Relaxed structures: BiAlO3

In BiAlO3, one Bi atom in 8 was replaced by V, Ni or Nb. All runs used one cell of 40 atoms, in which the atoms and the lattice relaxed.

V substituting for Bi in BiAlO3 (R3c), 1 in 8, spin-polarized, relaxed in r2SCAN:
{"group": "R3", "cell": {"a": 10.672, "c": 13.292}, "sites": [["Al", "3a", 0, 0, 0.2239], ["Al", "3a", 0, 0, 0.7204], ["Al", "9b", 0.0055, 0.5027, 0.7201], ["Al", "9b", 0.1691, 0.3383, 0.5551], ["Bi", "3a", 0, 0, 0.4943], ["Bi", "9b", 0.007, 0.505, 0.4944], ["Bi", "9b", 0.1617, 0.3344, 0.3268], ["O", "9b", 0.0018, 0.7243, 0.462], ["O", "9b", 0.0047, 0.7986, 0.9609], ["O", "9b", 0.0052, 0.2809, 0.9594], ["O", "9b", 0.0053, 0.2308, 0.4583], ["O", "9b", 0.0498, 0.1553, 0.1238], ["O", "9b", 0.0611, 0.8978, 0.6256], ["O", "9b", 0.1728, 0.0647, 0.7906], ["O", "9b", 0.1748, 0.1132, 0.2927], ["V", "3a", 0, 0, 0.0237]]}

V substituting for Bi in BiAlO3 (R3c), 1 in 8, spin-polarized, relaxed in PBEsol:
{"group": "R3", "cell": {"a": 10.657, "c": 13.228}, "sites": [["Al", "3a", 0, 0, 0.2243], ["Al", "3a", 0, 0, 0.7199], ["Al", "9b", 0.0056, 0.5025, 0.7198], ["Al", "9b", 0.169, 0.8303, 0.5549], ["Bi", "3a", 0, 0, 0.4909], ["Bi", "9b", 0.0077, 0.5046, 0.4917], ["Bi", "9b", 0.1629, 0.3352, 0.3238], ["O", "9b", 0.0009, 0.7219, 0.4634], ["O", "9b", 0.0042, 0.8023, 0.9624], ["O", "9b", 0.0049, 0.2824, 0.9601], ["O", "9b", 0.0052, 0.2289, 0.4594], ["O", "9b", 0.0467, 0.1546, 0.1244], ["O", "9b", 0.0591, 0.8953, 0.6265], ["O", "9b", 0.1732, 0.064, 0.7907], ["O", "9b", 0.1748, 0.115, 0.2938], ["V", "3a", 0, 0, 0.0236]]}

V substituting for Bi in BiAlO3 (R3c), 1 in 8, spin-polarized, relaxed in r2SCAN+rVV10:
{"group": "R3", "cell": {"a": 10.641, "c": 13.218}, "sites": [["Al", "3a", 0, 0, 0.2241], ["Al", "3a", 0, 0, 0.7203], ["Al", "9b", 0.0054, 0.5026, 0.7201], ["Al", "9b", 0.1691, 0.8307, 0.555], ["Bi", "3a", 0, 0, 0.4925], ["Bi", "9b", 0.0071, 0.5048, 0.4929], ["Bi", "9b", 0.162, 0.3348, 0.3251], ["O", "9b", 0.0014, 0.7237, 0.4628], ["O", "9b", 0.0044, 0.7996, 0.9615], ["O", "9b", 0.0051, 0.2812, 0.9598], ["O", "9b", 0.0054, 0.2304, 0.4588], ["O", "9b", 0.0492, 0.1554, 0.1244], ["O", "9b", 0.0608, 0.8973, 0.626], ["O", "9b", 0.1729, 0.0647, 0.7908], ["O", "9b", 0.1748, 0.1136, 0.2933], ["V", "3a", 0, 0, 0.0229]]}

Ni substituting for Bi in BiAlO3 (R3c), 1 in 8, spin-polarized, relaxed in r2SCAN:
{"group": "R3", "cell": {"a": 10.665, "c": 13.25}, "sites": [["Al", "3a", 0, 0, 0.2209], ["Al", "3a", 0, 0, 0.7206], ["Al", "9b", 0.0077, 0.5032, 0.72], ["Al", "9b", 0.1691, 0.83, 0.5554], ["Bi", "3a", 0, 0, 0.4925], ["Bi", "9b", 0.0041, 0.5026, 0.494], ["Bi", "9b", 0.1632, 0.3335, 0.3254], ["Ni", "3a", 0, 0, 0.0222], ["O", "9b", 0.0013, 0.722, 0.4621], ["O", "9b", 0.0053, 0.7959, 0.9608], ["O", "9b", 0.0055, 0.2832, 0.959], ["O", "9b", 0.0062, 0.2287, 0.4579], ["O", "9b", 0.0469, 0.1584, 0.1272], ["O", "9b", 0.0592, 0.8957, 0.6258], ["O", "9b", 0.1732, 0.0622, 0.7907], ["O", "9b", 0.1741, 0.1146, 0.2934]]}

Ni substituting for Bi in BiAlO3 (R3c), 1 in 8, spin-polarized, relaxed in PBEsol:
{"group": "R3", "cell": {"a": 10.655, "c": 13.199}, "sites": [["Al", "3a", 0, 0, 0.2225], ["Al", "3a", 0, 0, 0.72], ["Al", "9b", 0.007, 0.5029, 0.7195], ["Al", "9b", 0.1693, 0.8302, 0.555], ["Bi", "3a", 0, 0, 0.4898], ["Bi", "9b", 0.0056, 0.5032, 0.4915], ["Bi", "9b", 0.1637, 0.3345, 0.3229], ["Ni", "3a", 0, 0, 0.0239], ["O", "9b", 0.0012, 0.7208, 0.463], ["O", "9b", 0.0048, 0.7996, 0.9618], ["O", "9b", 0.005, 0.2838, 0.96], ["O", "9b", 0.0053, 0.2275, 0.4594], ["O", "9b", 0.046, 0.1571, 0.127], ["O", "9b", 0.0577, 0.8939, 0.6265], ["O", "9b", 0.1734, 0.0616, 0.7906], ["O", "9b", 0.1743, 0.1152, 0.2944]]}

Ni substituting for Bi in BiAlO3 (R3c), 1 in 8, spin-polarized, relaxed in r2SCAN+rVV10:
{"group": "R3", "cell": {"a": 10.634, "c": 13.176}, "sites": [["Al", "3a", 0, 0, 0.2212], ["Al", "3a", 0, 0, 0.7204], ["Al", "9b", 0.0076, 0.5031, 0.72], ["Al", "9b", 0.169, 0.8299, 0.5552], ["Bi", "3a", 0, 0, 0.4907], ["Bi", "9b", 0.0044, 0.5026, 0.4925], ["Bi", "9b", 0.1634, 0.3339, 0.3238], ["Ni", "3a", 0, 0, 0.0213], ["O", "9b", 0.001, 0.7215, 0.4628], ["O", "9b", 0.005, 0.7969, 0.9614], ["O", "9b", 0.0054, 0.2834, 0.9594], ["O", "9b", 0.0062, 0.2285, 0.4584], ["O", "9b", 0.0465, 0.1586, 0.1279], ["O", "9b", 0.0591, 0.8954, 0.6262], ["O", "9b", 0.1732, 0.0621, 0.7909], ["O", "9b", 0.1741, 0.1149, 0.2941]]}

Nb substituting for Bi in BiAlO3 (R3c), 1 in 8, spin-polarized, relaxed in r2SCAN:
{"group": "R3", "cell": {"a": 10.702, "c": 13.311}, "sites": [["Al", "3a", 0, 0, 0.2242], ["Al", "3a", 0, 0, 0.7209], ["Al", "9b", 0.0026, 0.5015, 0.7211], ["Al", "9b", 0.1681, 0.8313, 0.5544], ["Bi", "3a", 0, 0, 0.495], ["Bi", "9b", 0.0048, 0.5023, 0.4949], ["Bi", "9b", 0.1622, 0.334, 0.3273], ["Nb", "3a", 0, 0, 0.0144], ["O", "9b", 0.0038, 0.7264, 0.4606], ["O", "9b", 0.0045, 0.2778, 0.9599], ["O", "9b", 0.0054, 0.7942, 0.9595], ["O", "9b", 0.0055, 0.2308, 0.459], ["O", "9b", 0.0545, 0.1596, 0.1262], ["O", "9b", 0.0595, 0.8966, 0.6254], ["O", "9b", 0.1729, 0.0635, 0.7904], ["O", "9b", 0.1744, 0.1111, 0.2934]]}

Nb substituting for Bi in BiAlO3 (R3c), 1 in 8, spin-polarized, relaxed in PBEsol:
{"group": "R3", "cell": {"a": 10.687, "c": 13.241}, "sites": [["Al", "3a", 0, 0, 0.2248], ["Al", "3a", 0, 0, 0.7206], ["Al", "9b", 0.0027, 0.5012, 0.7207], ["Al", "9b", 0.1681, 0.8309, 0.5542], ["Bi", "3a", 0, 0, 0.4915], ["Bi", "9b", 0.0056, 0.5022, 0.4918], ["Bi", "9b", 0.1628, 0.3347, 0.3241], ["Nb", "3a", 0, 0, 0.014], ["O", "9b", 0.0028, 0.7235, 0.462], ["O", "9b", 0.0041, 0.2793, 0.961], ["O", "9b", 0.0051, 0.7988, 0.961], ["O", "9b", 0.0052, 0.2286, 0.4603], ["O", "9b", 0.0516, 0.1584, 0.1264], ["O", "9b", 0.0573, 0.8938, 0.6266], ["O", "9b", 0.1731, 0.0622, 0.791], ["O", "9b", 0.1744, 0.1131, 0.2944]]}

Nb substituting for Bi in BiAlO3 (R3c), 1 in 8, spin-polarized, relaxed in r2SCAN+rVV10:
{"group": "R3", "cell": {"a": 10.671, "c": 13.237}, "sites": [["Al", "3a", 0, 0, 0.2243], ["Al", "3a", 0, 0, 0.7209], ["Al", "9b", 0.0025, 0.5014, 0.721], ["Al", "9b", 0.168, 0.8312, 0.5543], ["Bi", "3a", 0, 0, 0.4934], ["Bi", "9b", 0.005, 0.5024, 0.4935], ["Bi", "9b", 0.1624, 0.3342, 0.3257], ["Nb", "3a", 0, 0, 0.0136], ["O", "9b", 0.0035, 0.7258, 0.4612], ["O", "9b", 0.0044, 0.278, 0.9604], ["O", "9b", 0.0053, 0.7946, 0.96], ["O", "9b", 0.0055, 0.2303, 0.4595], ["O", "9b", 0.0541, 0.1597, 0.1268], ["O", "9b", 0.0592, 0.8961, 0.626], ["O", "9b", 0.173, 0.0633, 0.7908], ["O", "9b", 0.1743, 0.1115, 0.294]]}
